Tetragonal CsCuCl2 from first principles

This crystal was derived from CsAgCl2 (P4/nmm) by replacing Ag by Cu.

How was it computed?
r2SCAN: meta-GGA DFT (VASP), gave the structure
PBEsol: plane-wave DFT (VASP), relaxed for itself
MACE-MPA-0: machine-learned potential, relaxed for itself
LDA: plane-wave DFT (GPAW), relaxed for itself

Computing times, on virtual CPUs of a shared Intel Xeon server
Method | k-points | One run
r2SCAN (VASP) | 5×5×3 | not given
r2SCAN (GPAW) | 5×5×3 | 4.6 min on 2 CPUs
PBEsol (VASP) | 5×5×3 | not given
LDA (GPAW) | 5×5×3 | 1.9 min on 2 CPUs
LAK (VASP) | 5×5×3 | not given
MACE-MPA-0 | n/a | under 1 s on 1 CPU
One run is the wall time to compute the 8-atom cell from scratch, at fixed geometry with those k-points, plus any analysis of its bands, orbitals and charges, which differs between methods.

A machine-learned potential finds that this structure, once disturbed, distorts and gains at least 62 meV per atom.

Where are the atoms?
The crystal is tetragonal (P4/nmm). Its primitive cell in fractional coordinates:
a, b, c = 4.842, 4.842, 9.428 Å; α, β, γ = 90°, 90°, 90°
Cl 0 0.5 0.6678
Cl 0.5 0 0.3322
Cl 0.5 0.5 0
Cl 0 0 0
Cu 0 0.5 0.9085
Cu 0.5 0 0.0915
Cs 0.5 0 0.7069
Cs 0 0.5 0.2931

What does the calculation predict?
Property | r2SCAN | PBEsol | MACE-MPA-0 | LDA
Band gap (eV) | 1.94 | 1.51 | n/a | 1.58
Formation energy (eV/atom) | −1.392 | −1.214 | −1.253 | −1.365
Volume per atom (Å³) | 27.63 | 26.32 | 28.75 | 24.72
Harmonic-mean electron mass (m_e) | 0.339 | 0.309 | n/a | 0.517
Mean electronic permittivity | n/a | 3.71 | n/a | n/a
Highest TO phonon at Γ (cm⁻¹) | n/a | 251 | 219 | n/a

In r2SCAN the gap is indirect; the valence edge is mainly Cu d; the conduction edge is mainly Cu s and Cl s.

What is known of its stability?
At 0 K, PBEsol finds it unstable against strain.